Relaxed structures: Al

One point defect at a time was put into pure Al: Al vacancy; C interstitial. The perfect cell has 27 atoms. Its lattice was held, and the atoms relaxed.

A neutral Al vacancy in Al (Fm-3m), 27-atom cell, relaxed in PBEsol (VASP):
{"group": "Fm-3m", "cell": {"a": 12.046}, "sites": [["Al", "24e", 0, 0, 0.3324], ["Al", "32f", 0.167, 0.167, 0.333], ["Al", "48h", 0, 0.1646, 0.1646]]}

A neutral C interstitial in Al (Fm-3m), 27-atom cell, relaxed in PBEsol (VASP):
{"group": "Fm-3m", "cell": {"a": 12.046}, "sites": [["Al", "4a", 0, 0, 0], ["Al", "24e", 0, 0, 0.329], ["Al", "32f", 0.1677, 0.1677, 0.3323], ["Al", "48h", 0, 0.1676, 0.1676], ["C", "4b", 0, 0, 0.5]]}
